Relaxed structures: ReTe2

Biaxial strain was applied to ReTe2 in the (110) plane. Positive strain is tensile. The atoms and the rest of the lattice relaxed, so that the only stress is the imposed one.

ReTe2 (Pa-3), spin-polarized, relaxed in PBE:
{"group": "Pa-3", "cell": {"a": 6.565}, "sites": [["Re", "4a", 0, 0, 0], ["Te", "8c", 0.1325, 0.6325, 0.8675]]}

ReTe2 (Pa-3), -1.6% biaxial strain in the (110) plane, spin-polarized, relaxed in PBE:
{"group": "P2_1/c", "cell": {"a": 6.553, "b": 6.46, "c": 6.552, "beta": 91.62}, "sites": [["Re", "2a", 0, 0, 0], ["Re", "2d", 0.5, 0, 0.5], ["Te", "4e", 0.1334, 0.1304, 0.6354], ["Te", "4e", 0.3673, 0.6323, 0.6318]]}

ReTe2 (Pa-3), -0.8% biaxial strain in the (110) plane, spin-polarized, relaxed in PBE:
{"group": "P2_1/c", "cell": {"a": 6.558, "b": 6.512, "c": 6.558, "beta": 90.8}, "sites": [["Re", "2a", 0, 0, 0], ["Re", "2d", 0.5, 0, 0.5], ["Te", "4e", 0.133, 0.1315, 0.6339], ["Te", "4e", 0.3673, 0.6324, 0.6322]]}

ReTe2 (Pa-3), +0.8% biaxial strain in the (110) plane, spin-polarized, relaxed in PBE:
{"group": "P2_1/c", "cell": {"a": 6.572, "b": 6.617, "c": 6.571, "beta": 90.79}, "sites": [["Re", "2a", 0, 0, 0], ["Re", "2d", 0.5, 0, 0.5], ["Te", "4e", 0.1322, 0.6336, 0.8688], ["Te", "4e", 0.3676, 0.1327, 0.8671]]}

ReTe2 (Pa-3), +1.6% biaxial strain in the (110) plane, spin-polarized, relaxed in PBE:
{"group": "P2_1/c", "cell": {"a": 6.581, "b": 6.67, "c": 6.578, "beta": 91.58}, "sites": [["Re", "2a", 0, 0, 0], ["Re", "2d", 0.5, 0, 0.5], ["Te", "4e", 0.1318, 0.6346, 0.8701], ["Te", "4e", 0.3678, 0.1329, 0.8667]]}

ReTe2 (Pa-3), +1.6% biaxial strain in the (110) plane, other dimensions held, spin-polarized, relaxed in PBE:
{"group": "P2_1/c", "cell": {"a": 6.617, "b": 6.67, "c": 6.617, "beta": 90.91}, "sites": [["Re", "2a", 0, 0, 0], ["Re", "2d", 0.5, 0, 0.5], ["Te", "4e", 0.132, 0.6335, 0.869], ["Te", "4e", 0.3678, 0.1326, 0.8671]]}
